Relaxed structures: MoWS4

In strained MoWS4, one W atom in 4 was replaced by Al, Cr or Nb. All runs used one cell of 24 atoms, in which the atoms and the lattice normal to the strained plane relaxed.

Al substituting for W in MoWS4 (P-6m2), under +1.6% of biaxial strain in the (0001) plane, 1 in 4, relaxed in rev-vdW-DF2 (VASP):
{"group": "P-6m2", "cell": {"a": 6.439, "c": 12.185}, "sites": [["Al", "1a", 0, 0, 0], ["Mo", "1f", "2/3", "1/3", 0.5], ["Mo", "3k", 0.1667, 0.3333, 0.5], ["S", "2g", 0, 0, 0.3728], ["S", "2i", "2/3", "1/3", 0.127], ["S", "6n", 0.0001, 0.5, 0.3727], ["S", "6n", 0.1666, 0.3332, 0.1265], ["W", "3j", 0.0009, 0.5005, 0]]}

Cr substituting for W in MoWS4 (P-6m2), under +1.6% of biaxial strain in the (0001) plane, 1 in 4, relaxed in rev-vdW-DF2 (VASP) (doubtful):
{"group": "P-6m2", "cell": {"a": 6.439, "c": 12.219}, "sites": [["Cr", "1a", 0, 0, 0], ["Mo", "1f", "2/3", "1/3", 0.5], ["Mo", "3k", 0.1666, 0.3333, 0.5], ["S", "2g", 0, 0, 0.3731], ["S", "2i", "2/3", "1/3", 0.1276], ["S", "6n", 0.0002, 0.5001, 0.373], ["S", "6n", 0.1617, 0.3233, 0.1239], ["W", "3j", 0.0004, 0.5002, 0]]}

Nb substituting for W in MoWS4 (P-6m2), under +1.6% of biaxial strain in the (0001) plane, 1 in 4, relaxed in rev-vdW-DF2 (VASP):
{"group": "P-6m2", "cell": {"a": 6.439, "c": 12.162}, "sites": [["Mo", "1f", "2/3", "1/3", 0.5], ["Mo", "3k", 0.1667, 0.3334, 0.5], ["Nb", "1a", 0, 0, 0], ["S", "2g", 0, 0, 0.3726], ["S", "2i", "2/3", "1/3", 0.1268], ["S", "6n", 0.0001, 0.5, 0.3725], ["S", "6n", 0.1691, 0.3382, 0.1287], ["W", "3j", 0.0017, 0.5009, 0]]}
